Relaxed structures: BaAgBi

Films of BaAgBi with (11-20) faces were cut to different thicknesses. Each has the bulk's composition, and bare surfaces. The in-plane lattice was held at the bulk's, and all atoms relaxed.

The (11-20) surface of BaAgBi (P63/mmc), 4.9 Å film, relaxed in PBEsol (VASP):
12
Lattice="9.1224 0 0 0 8.524 0 0 0 15.4608" pbc="T T F"
Bi 2.281 1.49 6.374
Bi 6.842 7.034 6.374
Ag 6.842 1.28 6.739
Ba 0 4.262 6.737
Ba 4.561 4.262 6.737
Ag 2.281 7.244 6.739
Ba 0 0 8.724
Ba 4.561 0 8.724
Ag 2.281 2.982 8.722
Ag 6.842 5.542 8.722
Bi 6.842 2.772 9.086
Bi 2.281 5.752 9.086

The (11-20) surface of BaAgBi (P63/mmc), 7.4 Å film, relaxed in PBEsol (VASP):
18
Lattice="9.1224 0 0 0 8.524 0 0 0 17.9216" pbc="T T F"
Bi 2.281 1.604 6.312
Bi 6.842 6.92 6.312
Ba 0 4.262 6.622
Ba 4.561 4.262 6.622
Ag 6.842 1.102 6.823
Ag 2.281 7.422 6.823
Ba 0 0 8.961
Ba 4.561 0 8.961
Ag 2.281 2.629 8.961
Bi 6.842 2.975 8.961
Bi 2.281 5.549 8.961
Ag 6.842 5.895 8.961
Ag 6.842 1.102 11.098
Ag 2.281 7.422 11.098
Ba 0 4.262 11.3
Ba 4.561 4.262 11.3
Bi 2.281 1.604 11.609
Bi 6.842 6.92 11.609

The (11-20) surface of BaAgBi (P63/mmc), 9.8 Å film, relaxed in PBEsol (VASP):
24
Lattice="9.1224 0 0 0 8.524 0 0 0 20.3824" pbc="T T F"
Bi 2.281 1.59 6.367
Bi 6.842 6.934 6.367
Ba 0 4.262 6.66
Ba 4.561 4.262 6.66
Ag 6.842 1.124 6.785
Ag 2.281 7.4 6.785
Ba 0 0 8.91
Ba 4.561 0 8.91
Ag 2.281 2.748 8.942
Ag 6.842 5.776 8.942
Bi 6.842 2.901 8.95
Bi 2.281 5.623 8.95
Bi 2.281 1.361 11.432
Ag 6.842 1.514 11.441
Ag 2.281 7.01 11.441
Bi 6.842 7.163 11.432
Ba 0 4.262 11.472
Ba 4.561 4.262 11.472
Ag 2.281 3.138 13.597
Ag 6.842 5.386 13.597
Ba 0 0 13.723
Ba 4.561 0 13.723
Bi 6.842 2.672 14.015
Bi 2.281 5.852 14.015
